Relaxed structures: BNbO4

In BNbO4, one Nb atom in 6 was replaced by Ti, Sn or W. All runs used one cell of 36 atoms, in which the atoms and the lattice relaxed.

Ti substituting for Nb in BNbO4 (I41/amd), 1 in 6, relaxed in LDA (VASP):
{"group": "I-4m2", "cell": {"a": 6.164, "c": 16.304}, "sites": [["B", "2b", 0, 0, 0.5], ["B", "2d", 0, 0.5, 0.75], ["B", "4e", 0, 0, 0.1643], ["B", "4f", 0, 0.5, 0.0826], ["Nb", "2c", 0, 0.5, 0.25], ["Nb", "4e", 0, 0, 0.3328], ["Nb", "4f", 0, 0.5, 0.5818], ["O", "8i", 0, 0.1784, 0.5583], ["O", "8i", 0, 0.1793, 0.2241], ["O", "8i", 0, 0.1799, 0.8924], ["O", "8i", 0, 0.32, 0.0254], ["O", "8i", 0, 0.3204, 0.692], ["O", "8i", 0, 0.3204, 0.3583], ["Ti", "2a", 0, 0, 0]]}

Sn substituting for Nb in BNbO4 (I41/amd), 1 in 6, relaxed in LDA (VASP):
{"group": "I-4m2", "cell": {"a": 6.2, "c": 16.406}, "sites": [["B", "2b", 0, 0, 0.5], ["B", "2d", 0, 0.5, 0.75], ["B", "4e", 0, 0, 0.1671], ["B", "4f", 0, 0.5, 0.0829], ["Nb", "2c", 0, 0.5, 0.25], ["Nb", "4e", 0, 0, 0.3334], ["Nb", "4f", 0, 0.5, 0.5837], ["O", "8i", 0, 0.1776, 0.5588], ["O", "8i", 0, 0.1792, 0.2257], ["O", "8i", 0, 0.1834, 0.8882], ["O", "8i", 0, 0.3199, 0.6925], ["O", "8i", 0, 0.3216, 0.358], ["O", "8i", 0, 0.3261, 0.0243], ["Sn", "2a", 0, 0, 0]]}

W substituting for Nb in BNbO4 (I41/amd), 1 in 6, spin-polarized, relaxed in LDA (VASP):
{"group": "I-4m2", "cell": {"a": 6.19, "c": 16.282}, "sites": [["B", "2b", 0, 0, 0.5], ["B", "2d", 0, 0.5, 0.75], ["B", "4e", 0, 0, 0.1667], ["B", "4f", 0, 0.5, 0.0835], ["Nb", "2c", 0, 0.5, 0.25], ["Nb", "4e", 0, 0, 0.3337], ["Nb", "4f", 0, 0.5, 0.5827], ["O", "8i", 0, 0.1757, 0.8938], ["O", "8i", 0, 0.1779, 0.5586], ["O", "8i", 0, 0.1786, 0.2246], ["O", "8i", 0, 0.3215, 0.3582], ["O", "8i", 0, 0.3216, 0.6913], ["O", "8i", 0, 0.3218, 0.0243], ["W", "2a", 0, 0, 0]]}
